Relaxed structures: In2PSb

In In2PSb, every In atom was replaced by Al or Ga. Each began in the structure of In2PSb, and the atoms and the lattice relaxed within its symmetry.

Al2PSb (P4/mmm), unstable to distortion according to a learned potential, relaxed in PBEsol (VASP):
{"group": "P4/mmm", "cell": {"a": 3.832, "c": 5.391}, "sites": [["Al", "1b", 0, 0, 0.5], ["Al", "1c", 0.5, 0.5, 0], ["P", "1d", 0.5, 0.5, 0.5], ["Sb", "1a", 0, 0, 0]]}

Ga2PSb (P4/mmm), unstable to distortion according to a learned potential, relaxed in PBEsol (VASP):
{"group": "P4/mmm", "cell": {"a": 3.851, "c": 5.409}, "sites": [["Ga", "1b", 0, 0, 0.5], ["Ga", "1c", 0.5, 0.5, 0], ["P", "1d", 0.5, 0.5, 0.5], ["Sb", "1a", 0, 0, 0]]}

Ga2PSb (P4/mmm), held on the lattice of In2PSb, relaxed in PBEsol (VASP):
{"group": "P4/mmm", "cell": {"a": 4.095, "c": 5.763}, "sites": [["Ga", "1b", 0, 0, 0.5], ["Ga", "1c", 0.5, 0.5, 0], ["P", "1d", 0.5, 0.5, 0.5], ["Sb", "1a", 0, 0, 0]]}
